Relaxed structures: La2ScAlO6

In La2ScAlO6, every La atom was replaced by Y, Gd, Lu or Bi. Each began in the structure of La2ScAlO6, and the atoms and the lattice relaxed within its symmetry.

Y2ScAlO6 (P4/mmm), unstable to distortion according to a learned potential, relaxed in PBE (VASP):
{"group": "P4/mmm", "cell": {"a": 3.897, "c": 7.663}, "sites": [["Al", "1a", 0, 0, 0], ["O", "2e", 0, 0.5, 0.5], ["O", "2f", 0, 0.5, 0], ["O", "2g", 0, 0, 0.2341], ["Sc", "1b", 0, 0, 0.5], ["Y", "2h", 0.5, 0.5, 0.2393]]}

Lu2ScAlO6 (P4/mmm), unstable to distortion according to a learned potential, relaxed in PBE (VASP):
{"group": "P4/mmm", "cell": {"a": 3.882, "c": 7.632}, "sites": [["Al", "1a", 0, 0, 0], ["Lu", "2h", 0.5, 0.5, 0.2387], ["O", "2e", 0, 0.5, 0.5], ["O", "2f", 0, 0.5, 0], ["O", "2g", 0, 0, 0.234], ["Sc", "1b", 0, 0, 0.5]]}

Bi2ScAlO6 (P4/mmm), unstable to distortion according to a learned potential, relaxed in PBE (VASP):
{"group": "P4/mmm", "cell": {"a": 3.968, "c": 7.783}, "sites": [["Al", "1a", 0, 0, 0], ["Bi", "2h", 0.5, 0.5, 0.2407], ["O", "2e", 0, 0.5, 0.5], ["O", "2f", 0, 0.5, 0], ["O", "2g", 0, 0, 0.2332], ["Sc", "1b", 0, 0, 0.5]]}

Y2ScAlO6 (P4/mmm), held on the lattice of La2ScAlO6, relaxed in PBE (VASP):
{"group": "P4/mmm", "cell": {"a": 3.974, "c": 7.807}, "sites": [["Al", "1a", 0, 0, 0], ["O", "2e", 0, 0.5, 0.5], ["O", "2f", 0, 0.5, 0], ["O", "2g", 0, 0, 0.2333], ["Sc", "1b", 0, 0, 0.5], ["Y", "2h", 0.5, 0.5, 0.2379]]}
